Computed properties of BaNiGa (P63/mmc)

This crystal was derived from BaNiZn (P63/mmc) by replacing Zn by Ga.

How was it computed?
Structure relaxed by r2SCAN in a DFT program. Relaxed separately: PBEsol.

Computing times, on virtual CPUs of a shared AMD EPYC server
Method | k-points | One run
r2SCAN | 11×11×4 | 52 s on 1 CPU
PBEsol | 11×11×4 | 30 s on 1 CPU
r2SCAN+rVV10 | 11×11×4 | 38 s on 1 CPU
HSE06 | 9×9×3 | 49 s on 4 CPUs
HSE03 | 9×9×3 | 54 s on 4 CPUs
PBEsol+DMFT (w2dynamics) | 12×12×4 | not given
One run is the wall time to compute the 6-atom cell from scratch, at fixed geometry with those k-points, plus any analysis of its bands, orbitals and charges, which differs between methods. DMFT's k-points and times are for primitive cells, which can have fewer atoms, and one run covers its bands and all the iterations of its loop.

The properties listed below are for a state with no moment on Ni. The plasma energy is the unscreened one, from the bands' slopes on the Fermi surface, which was sampled on a fine grid of its own, and not on the k-mesh. It is not the plasmon's energy, which is shifted by transitions between bands. Among metals that have been measured, Drude fits to optical data mostly come within 10% of such values for simple and noble metals. They are up to about 40% lower for transition metals and their compounds, and lower still for strongly correlated ones. The mean over directions is a root mean square, and can be far from the value in any one direction: here the values in the basal plane and along c differ by a factor of up to 1.8. The product ρλ of resistivity and mean free path follows from the Fermi surface alone, which was sampled on a fine grid of its own, and not on the k-mesh. It assumes one mean free path λ for all electrons, and gives neither ρ nor λ by itself. The smaller it is, the less resistivity a thin film's or wire's surfaces add. As a guide to real films it is rough: among metals that have been measured, fits to resistivity against thickness match it for some, and are larger for most, at times tenfold. The mean over directions is a harmonic one, and can be far from the value in any one direction: here the values in the basal plane and along c differ by a factor of up to 1.9.

Where are the atoms?
The crystal is hexagonal (P63/mmc). Its primitive cell in fractional coordinates:
a, b, c = 4.173, 4.173, 10.04 Å; α, β, γ = 90°, 90°, 120°
Ni 0.3333 0.6667 0.25
Ni 0.6667 0.3333 0.75
Ga 0.3333 0.6667 0.75
Ga 0.6667 0.3333 0.25
Ba 0 0 0
Ba 0 0 0.5

What is known of its stability?
At 0 K, the machine-learned potential MACE-MPA-0 finds no imaginary vibration in a supercell of 24 atoms.

What does the calculation predict?
Property | r2SCAN | PBEsol
Formation energy (eV/atom) | −0.229 | −0.223
Volume per atom (Å³) | 25.23 | 24.11
Drude plasma energy (mean over directions), in eV | 4.17 | 4.17
Resistivity times mean free path, ρλ (mean over directions), in 10⁻¹⁶ Ω m² | 12.0 | 13.7

It has no band gap in r2SCAN, and the states at the Fermi level are mainly Ga p and Ni d. It has none in HSE06 or HSE03 either. Dynamical mean-field theory (PBEsol+DMFT in w2dynamics; U = 8.5 eV and J = 0.93 eV on Ni d) describes the paramagnet at 600 K. Such results depend on U and J. The paramagnet is a Fermi liquid. It has a mass enhancement of 1.2 and no large unscreened d moment.